Relaxed structures: MgHg2STe2

In MgHg2STe2, a fraction x of the Te atoms was replaced by Se. Every composition used one cell of 12 atoms with 4 of these sites, and the atoms and the lattice relaxed.

MgHg2STe2 (P1), relaxed in HSE06:
12
Lattice="-2.6758 -4.4766 5.6519 -2.6759 4.4763 5.6517 -4.7198 2.2385 -5.6693" pbc="T T T"
Hg -4.748 2.237 -5.518
Te -4.69 2.24 -0.516
Hg -7.424 2.237 0.134
S -8.035 0 1.413
S -8.035 4.476 1.413
Hg -3.161 2.237 1.897
Te -4.071 -0.001 3.339
Te -4.071 4.476 3.339
Mg -6.885 0.002 3.554
Mg -6.885 4.478 3.554
Te -7.366 2.24 5.136
Hg -5.837 2.237 7.548

MgHg2STe2 (P1), relaxed in PBEsol:
12
Lattice="-2.6474 -4.4468 5.6064 -2.6469 4.4464 5.6063 -4.6951 2.2231 -5.636" pbc="T T T"
Hg -4.721 2.223 -5.48
Te -4.649 2.222 -0.507
Hg -7.368 2.223 0.126
S -7.979 -0.001 1.365
S -7.979 4.446 1.365
Hg -3.128 2.224 1.887
Te -4.034 0 3.313
Te -4.034 4.447 3.313
Mg -6.842 -0.001 3.509
Mg -6.842 4.445 3.509
Te -7.297 2.222 5.099
Hg -5.775 2.224 7.493

MgHg2STe2 (started in P1), relaxed in r2SCAN:
{"group": "Cm", "cell": {"a": 14.754, "b": 4.489, "c": 6.245, "beta": 114.76}, "sites": [["Hg", "2a", 0.1524, 0.5, 0.6416], ["Hg", "2a", 0.4972, 0.5, 0.0212], ["Mg", "2a", 0.3516, 0, 0.3346], ["S", "2a", 0.4971, 0, 0.2473], ["Te", "2a", 0.1687, 0, 0.9288], ["Te", "2a", 0.3334, 0.5, 0.5765]]}

MgHg2STe2 (P1), relaxed in HISS:
12
Lattice="-2.6607 -4.4495 5.6231 -2.6607 4.4484 5.6222 -4.6963 2.2251 -5.6417" pbc="T T T"
Hg -4.73 2.222 -5.486
Te -4.672 2.228 -0.506
Hg -7.391 2.221 0.136
S -7.996 -0.001 1.4
S -7.996 4.448 1.4
Hg -3.145 2.222 1.88
Te -4.037 -0.001 3.322
Te -4.037 4.448 3.321
Mg -6.843 0.003 3.532
Mg -6.843 4.452 3.531
Te -7.332 2.228 5.116
Hg -5.806 2.221 7.502

Mg2Hg4S2Te3Se (P1), relaxed in PBEsol:
12
Lattice="-2.6259 -4.4046 5.5295 -2.625 4.4024 5.5282 -4.6362 2.2021 -5.5488" pbc="T T T"
Hg -4.64 2.208 -5.413
Mg -4.176 0.144 -1.957
Se -4.632 2.206 -0.496
Hg -7.236 2.193 0.138
S -7.907 -0.008 1.369
S -7.826 4.406 1.377
Hg -3.165 2.207 1.791
Te -4.021 4.419 3.245
Te -3.997 -0.016 3.262
Mg -6.809 -0.146 3.545
Te -7.194 2.197 4.981
Hg -5.678 2.196 7.347

Mg2Hg4S2Te3Se (P1), relaxed in r2SCAN:
12
Lattice="-2.654 -4.4396 5.5641 -2.6531 4.4383 5.5634 -4.6719 2.2194 -5.577" pbc="T T T"
Hg -4.681 2.227 -5.446
Mg -4.202 0.145 -1.957
Se -4.671 2.224 -0.52
Hg -7.301 2.211 0.142
S -7.968 -0.008 1.411
S -7.889 4.444 1.415
Hg -3.197 2.222 1.805
Te -4.042 -0.02 3.283
Te -4.068 4.455 3.263
Mg -6.863 -0.143 3.583
Te -7.274 2.218 5.005
Hg -5.735 2.211 7.382

MgHg2STeSe (P1), relaxed in HSE06:
12
Lattice="-2.6274 -4.3733 5.5049 -2.6276 4.3732 5.5047 -4.609 2.1868 -5.5097" pbc="T T T"
Hg -4.554 2.186 -5.375
Mg -4.178 0.002 -1.869
Se -4.59 2.188 -0.542
Hg -7.182 2.186 0.13
S -7.822 0 1.417
S -7.822 4.373 1.417
Hg -3.128 2.186 1.736
Te -4.016 -0.001 3.236
Te -4.016 4.373 3.236
Mg -6.805 0.002 3.636
Se -7.218 2.188 4.963
Hg -5.756 2.185 7.241

MgHg2STeSe (P1), relaxed in PBEsol:
12
Lattice="-2.605 -4.3509 5.464 -2.6042 4.35 5.4637 -4.5787 2.1751 -5.4736" pbc="T T T"
Hg -4.527 2.175 -5.337
Mg -4.162 -0.002 -1.856
Se -4.553 2.174 -0.529
Hg -7.131 2.175 0.127
S -7.763 -0.001 1.383
S -7.762 4.35 1.383
Hg -3.093 2.176 1.726
Te -3.985 0 3.209
Te -3.984 4.351 3.209
Mg -6.767 -0.002 3.608
Se -7.158 2.173 4.935
Hg -5.698 2.176 7.189

MgHg2STeSe (P1), relaxed in r2SCAN:
12
Lattice="-2.6309 -4.3793 5.4954 -2.6306 4.379 5.4953 -4.6173 2.1895 -5.5015" pbc="T T T"
Hg -4.567 2.19 -5.368
Mg -4.189 -0.001 -1.857
Se -4.598 2.189 -0.549
Hg -7.198 2.189 0.127
S -7.827 0 1.418
S -7.827 4.379 1.418
Hg -3.123 2.19 1.731
Te -4.031 0 3.227
Te -4.03 4.379 3.227
Mg -6.82 -0.001 3.639
Se -7.228 2.189 4.947
Hg -5.754 2.19 7.226

MgHg2STeSe (P1), relaxed in HISS:
12
Lattice="-2.6099 -4.3503 5.4728 -2.6105 4.3509 5.4729 -4.5843 2.1755 -5.4803" pbc="T T T"
Hg -4.534 2.174 -5.342
Mg -4.154 0.003 -1.86
Se -4.568 2.179 -0.533
Hg -7.144 2.175 0.131
S -7.778 0 1.4
S -7.778 4.351 1.401
Hg -3.11 2.173 1.721
Te -3.982 -0.001 3.215
Te -3.983 4.349 3.215
Mg -6.764 0.003 3.613
Se -7.178 2.179 4.94
Hg -5.72 2.173 7.194

Mg2Hg4S2TeSe3 (P1), relaxed in PBEsol:
12
Lattice="-2.5734 -4.2976 5.4251 -2.5727 4.2955 5.4238 -4.518 2.1488 -5.4319" pbc="T T T"
Hg -4.522 2.15 -5.356
Se -4.472 2.127 -0.53
Hg -7.032 2.141 0.137
S -7.711 -0.008 1.364
S -7.655 4.299 1.391
Hg -3.124 2.21 1.767
Te -3.959 -0.003 3.199
Se -3.899 4.308 3.183
Mg -6.48 4.291 3.545
Mg -6.719 -0.006 3.578
Se -7.075 2.16 4.894
Hg -5.658 2.101 7.177

Mg2Hg4S2TeSe3 (P1), relaxed in r2SCAN:
12
Lattice="-2.5986 -4.3229 5.4612 -2.5986 4.3215 5.4602 -4.5479 2.1617 -5.461" pbc="T T T"
Hg -4.559 2.165 -5.39
Se -4.505 2.144 -0.545
Hg -7.083 2.151 0.142
S -7.765 -0.007 1.405
S -7.708 4.323 1.427
Hg -3.152 2.226 1.777
Te -3.993 -0.004 3.219
Se -3.956 4.334 3.208
Mg -6.758 -0.005 3.613
Mg -6.536 4.318 3.583
Se -7.14 2.172 4.913
Hg -5.709 2.112 7.218

MgHg2SSe2 (P1), relaxed in HSE06:
12
Lattice="-2.5626 -4.2695 5.4145 -2.5626 4.2694 5.4144 -4.4826 2.1348 -5.4136" pbc="T T T"
Hg -4.487 2.134 -5.336
Se -4.456 2.136 -0.534
Hg -7.049 2.134 0.078
S -7.649 0 1.405
S -7.649 4.269 1.405
Hg -3.137 2.133 1.795
Se -3.906 -0.001 3.186
Se -3.906 4.269 3.186
Mg -6.468 0.002 3.548
Mg -6.468 4.271 3.548
Se -7.018 2.136 4.881
Hg -5.7 2.133 7.209

MgHg2SSe2 (P1), relaxed in PBEsol:
12
Lattice="-2.5422 -4.2494 5.3742 -2.5419 4.249 5.374 -4.4599 2.1245 -5.3795" pbc="T T T"
Hg -4.466 2.125 -5.296
Se -4.43 2.124 -0.527
Hg -7.008 2.124 0.078
S -7.606 0 1.374
S -7.606 4.249 1.374
Hg -3.113 2.125 1.783
Se -3.872 0 3.16
Se -3.871 4.249 3.16
Mg -6.429 -0.001 3.515
Mg -6.429 4.248 3.515
Se -6.972 2.124 4.847
Hg -5.655 2.125 7.157

MgHg2SSe2 (P1), relaxed in r2SCAN:
12
Lattice="-2.5643 -4.2731 5.4118 -2.5642 4.2729 5.4118 -4.4827 2.1364 -5.4096" pbc="T T T"
Hg -4.489 2.137 -5.331
Se -4.455 2.136 -0.542
Hg -7.053 2.137 0.081
S -7.646 0 1.411
S -7.646 4.273 1.411
Hg -3.135 2.137 1.793
Se -3.915 0 3.184
Se -3.915 4.273 3.184
Mg -6.471 -0.001 3.553
Mg -6.471 4.272 3.553
Se -7.019 2.136 4.87
Hg -5.699 2.137 7.205
